Relaxed structures from a DFT study of Cd on Mg's site in MgO (Fm-3m)

They can include metastable forms and reference structures, such as a clean host or a free molecule. Learned potentials proposed many of the starting structures, and made any amorphous part.

A periodic cell (CdMg38O39), relaxed in DD-RSH-CAM:
78
Lattice="-6.306 4.204 6.306 -6.306 -6.306 4.204 6.306 4.204 6.306" pbc="T T T"
O -2.099 -2.1 2.095
Mg -2.123 0 2.118
O 0.001 -0.001 2.214
Mg -4.18 -4.186 4.197
O -4.193 -2.095 4.196
Mg -2.101 -2.098 4.201
Mg -4.204 -0.003 4.205
O -2.111 0.002 4.209
Mg 0.001 0.004 4.226
O -4.205 2.103 4.204
Mg -2.096 2.1 4.204
O 0.001 2.113 4.208
Mg 2.098 2.1 4.204
Mg -6.305 -4.186 6.32
O -4.205 -4.209 6.297
O -6.305 -2.097 6.307
Mg -4.204 -2.103 6.296
O -2.111 -2.108 6.292
Mg -6.305 -0.028 6.307
O -4.193 -0.011 6.306
Mg -2.1 -0.008 6.3
O 0.001 0.004 6.294
O -6.305 1.983 6.302
Mg -4.181 2.08 6.304
O -2.09 2.089 6.305
Mg 0.001 2.1 6.3
O 2.092 2.089 6.305
O -8.396 -2.107 8.392
Mg -6.305 -2.102 8.403
O -4.214 -2.107 8.392
Mg -2.123 -2.106 8.384
Mg -8.403 -0.006 8.404
O -6.305 -0.01 8.416
Mg -4.208 -0.007 8.404
O -2.099 -0.006 8.406
Mg 0.001 0.017 8.383
Mg -6.305 2.081 8.423
O -4.204 2.104 8.401
Mg -2.096 2.105 8.403
O 0.001 2.108 8.391
Mg 2.099 2.105 8.403
Mg -4.181 4.205 8.424
O -2.09 4.205 8.415
Mg 0.001 4.2 8.404
O 2.092 4.206 8.415
O -10.391 -2.104 10.505
Mg -8.379 -2.104 10.506
O -6.305 -2.104 10.506
Mg -4.231 -2.104 10.506
O -2.219 -2.104 10.505
O -8.396 0.009 10.502
Mg -6.305 -0.002 10.508
O -4.213 0.009 10.502
Mg -2.123 0.018 10.503
O 0.001 0.115 10.505
O -6.305 2.095 10.513
Mg -4.204 2.106 10.507
O -2.112 2.109 10.502
Mg 0.001 2.126 10.5
O -4.192 4.206 10.514
Mg -2.1 4.201 10.511
O 0.001 4.195 10.5
O -2.099 6.307 10.51
Mg 0.001 6.284 10.487
Mg -8.403 -0.002 12.603
O -6.305 -0.014 12.6
Mg -4.207 -0.002 12.603
O -2.099 -0.005 12.603
Mg -6.305 2.094 12.582
O -4.192 2.096 12.599
Mg -2.1 2.101 12.602
Mg -4.204 4.197 12.606
O -2.111 4.193 12.612
Mg -2.123 6.285 12.61
O -6.305 2.099 14.592
Mg -4.181 2.098 14.69
O -4.205 4.198 14.712
Cd -6.305 2.1 16.812

A periodic cell (CdMg38O39, charge -1, net moment 1 μB), relaxed in DD-RSH-CAM:
78
Lattice="-6.306 4.204 6.306 -6.306 -6.306 4.204 6.306 4.204 6.306" pbc="T T T"
O -2.105 -2.107 2.1
Mg -2.114 0 2.108
O 0.002 -0.001 2.285
Mg -4.189 -4.197 4.196
O -4.185 -2.088 4.194
Mg -2.101 -2.098 4.198
Mg -4.2 -0.002 4.208
O -2.117 0.002 4.217
Mg 0.002 0.007 4.244
O -4.198 2.096 4.199
Mg -2.095 2.099 4.205
O 0.002 2.123 4.217
Mg 2.099 2.099 4.205
Mg -6.304 -4.197 6.309
O -4.197 -4.205 6.303
O -6.304 -2.092 6.313
Mg -4.2 -2.107 6.294
O -2.117 -2.111 6.285
Mg -6.304 -0.048 6.312
O -4.185 -0.021 6.307
Mg -2.102 -0.012 6.303
O 0.002 0.007 6.289
O -6.304 1.91 6.304
Mg -4.188 2.087 6.305
O -2.079 2.079 6.305
Mg 0.002 2.093 6.303
O 2.084 2.079 6.305
O -4.012 4.201 6.301
Mg -2.052 4.2 6.302
O 0.003 4.2 6.302
Mg 2.057 4.2 6.302
O 4.017 4.2 6.301
O -8.386 -2.109 8.385
Mg -6.304 -2.107 8.398
O -4.223 -2.109 8.384
Mg -2.113 -2.109 8.394
Mg -8.4 -0.009 8.404
O -6.303 -0.021 8.427
Mg -4.206 -0.009 8.404
O -2.103 -0.003 8.401
Mg 0.003 0.004 8.394
Mg -6.304 2.09 8.414
O -4.198 2.097 8.406
Mg -2.095 2.104 8.403
O 0.002 2.116 8.38
Mg 2.099 2.104 8.403
Mg -4.189 4.204 8.414
O -2.08 4.204 8.423
Mg 0.002 4.201 8.409
O 2.084 4.203 8.423
O -8.386 0.016 10.502
Mg -6.305 0.002 10.505
O -4.223 0.015 10.502
Mg -2.114 0.007 10.502
O 0.002 0.185 10.503
O -6.303 2.087 10.518
Mg -4.2 2.107 10.504
O -2.116 2.116 10.5
Mg 0.002 2.142 10.495
O -4.185 4.206 10.523
Mg -2.102 4.202 10.514
O 0.002 4.187 10.494
O -2.104 6.3 10.504
Mg 0.002 6.291 10.498
Mg -8.4 -0.004 12.602
O -6.304 -0.028 12.59
Mg -4.207 -0.004 12.602
O -2.104 -0.001 12.609
Mg -6.304 2.088 12.563
O -4.185 2.093 12.591
Mg -2.102 2.097 12.6
Mg -4.2 4.192 12.609
O -2.117 4.183 12.613
Mg -2.113 6.291 12.611
Cd 0.002 8.404 12.608
O -6.304 2.095 14.523
Mg -4.189 2.095 14.699
O -4.197 4.201 14.707

A periodic cell (CdMg38O39, charge -2), relaxed in DD-RSH-CAM:
78
Lattice="-6.306 4.204 6.306 -6.306 -6.306 4.204 6.306 4.204 6.306" pbc="T T T"
O -2.11 -2.108 2.103
Mg -2.097 0.003 2.089
O 0.001 0.004 2.383
Mg -4.206 -4.214 4.194
O -4.178 -2.075 4.19
Mg -2.107 -2.091 4.192
Mg -4.197 0.005 4.212
O -2.126 0.007 4.229
O -4.194 2.094 4.195
Mg -2.095 2.1 4.208
O 0.001 2.137 4.23
Mg 2.096 2.1 4.208
Mg 0.001 0.016 4.279
Mg -6.306 -4.215 6.288
O -4.194 -4.2 6.306
O -6.305 -2.091 6.319
Mg -4.197 -2.111 6.289
O -2.126 -2.113 6.273
Mg -6.305 -0.082 6.319
O -4.177 -0.031 6.311
Mg -2.107 -0.015 6.309
O 0.001 0.015 6.288
O -6.305 1.812 6.308
Mg -4.207 2.108 6.307
O -2.068 2.069 6.307
Mg 0.002 2.086 6.309
O 2.071 2.069 6.307
O -8.374 -2.109 8.373
Mg -6.304 -2.111 8.39
O -4.234 -2.109 8.373
Mg -2.097 -2.109 8.412
Mg -8.401 -0.01 8.404
O -6.306 -0.033 8.439
Mg -4.21 -0.01 8.404
O -2.111 0.003 8.398
Mg 0 -0.015 8.414
Mg -6.305 2.114 8.393
O -4.194 2.096 8.41
Mg -2.095 2.108 8.403
O 0.001 2.131 8.367
Mg 2.097 2.108 8.403
Mg -4.207 4.208 8.395
O -2.069 4.207 8.434
Mg 0.001 4.209 8.417
O 2.071 4.207 8.434
O -10.219 -2.104 10.505
Mg -8.323 -2.104 10.506
O -6.306 -2.104 10.506
Mg -4.288 -2.104 10.505
O -2.391 -2.104 10.505
O -8.374 0.03 10.5
Mg -6.304 0.012 10.498
O -4.234 0.029 10.5
Mg -2.096 -0.01 10.5
O 0.002 0.286 10.499
O -6.306 2.084 10.519
Mg -4.198 2.113 10.499
O -2.128 2.129 10.496
Mg 0.001 2.18 10.488
O -4.177 4.211 10.534
Mg -2.107 4.209 10.518
O 0.001 4.189 10.488
O -2.111 6.298 10.501
Mg 0.001 6.313 10.52
Mg -6.305 2.082 12.528
Mg -8.401 -0.002 12.599
O -6.306 -0.038 12.577
Mg -4.21 -0.002 12.599
O -2.111 0.004 12.612
O -4.177 2.091 12.579
Mg -2.107 2.093 12.595
Mg -4.197 4.189 12.614
O -2.127 4.173 12.617
Mg -2.097 6.312 12.613
O -6.305 2.094 14.424
Mg -4.206 2.095 14.718
O -4.194 4.207 14.703
Cd -6.305 2.1 16.812

A periodic cell (CdMg38O39, charge +1, net moment 1 μB), relaxed in DD-RSH-CAM:
78
Lattice="-6.306 4.204 6.306 -6.306 -6.306 4.204 6.306 4.204 6.306" pbc="T T T"
O -2.095 -2.099 2.095
Mg -2.117 -0.003 2.15
O 0.002 -0.003 2.223
Mg -4.16 -4.176 4.196
O -4.213 -2.106 4.196
Mg -2.103 -2.1 4.205
Mg -4.204 0.002 4.205
O -2.117 0.001 4.217
Mg 0.002 0.004 4.236
O -4.209 2.108 4.206
Mg -2.1 2.102 4.207
O 0.002 2.113 4.217
Mg 2.104 2.102 4.207
O -4.209 -4.217 6.295
O -6.304 -2.115 6.294
Mg -4.204 -2.112 6.296
O -2.116 -2.11 6.284
Mg -6.304 -0.058 6.311
O -4.214 -0.003 6.305
Mg -2.103 -0.009 6.297
O 0.002 0.006 6.29
O -6.304 2.067 6.304
Mg -4.16 2.067 6.305
O -2.099 2.101 6.308
Mg 0.002 2.099 6.299
O 2.103 2.101 6.308
O -4.155 4.2 6.302
Mg -2.054 4.2 6.302
O 0.002 4.2 6.302
Mg 2.058 4.2 6.302
O 4.159 4.2 6.302
Mg -6.304 -4.199 6.359
Mg 0.002 0.007 8.346
O -8.404 -2.107 8.402
Mg -6.304 -2.108 8.407
O -4.204 -2.107 8.402
Mg -2.116 -2.106 8.352
Mg -8.403 -0.007 8.403
O -6.304 -0.004 8.4
Mg -4.205 -0.007 8.403
O -2.095 -0.01 8.406
O -4.207 2.105 8.401
Mg -2.096 2.101 8.405
O 0.002 2.099 8.407
Mg 2.101 2.101 8.405
O -2.098 4.202 8.405
Mg 0.002 4.202 8.4
O 2.102 4.202 8.405
Mg -6.304 2.087 8.462
Mg -4.185 4.201 8.456
Mg 0.002 6.294 10.447
O -8.405 -0.006 10.5
Mg -6.304 -0.004 10.508
O -4.202 -0.006 10.5
Mg -2.141 0.028 10.502
O 0.002 0.029 10.504
O -6.304 2.088 10.517
Mg -4.199 2.104 10.511
O -2.089 2.098 10.502
Mg 0.002 2.152 10.496
O -4.185 4.205 10.523
Mg -2.098 4.206 10.511
O 0.002 4.21 10.514
O -2.093 6.312 10.512
Mg -8.406 -0.007 12.6
O -6.304 -0.019 12.591
Mg -4.202 -0.007 12.601
O -2.093 -0.013 12.601
Mg -6.304 2.091 12.571
O -4.185 2.094 12.591
Mg -2.098 2.092 12.602
Mg -4.199 4.195 12.602
O -2.088 4.201 12.611
Mg -2.142 6.271 12.611
Cd 0.002 8.405 12.607
O -6.304 2.098 14.584
Mg -4.185 2.098 14.658
O -4.207 4.194 14.712
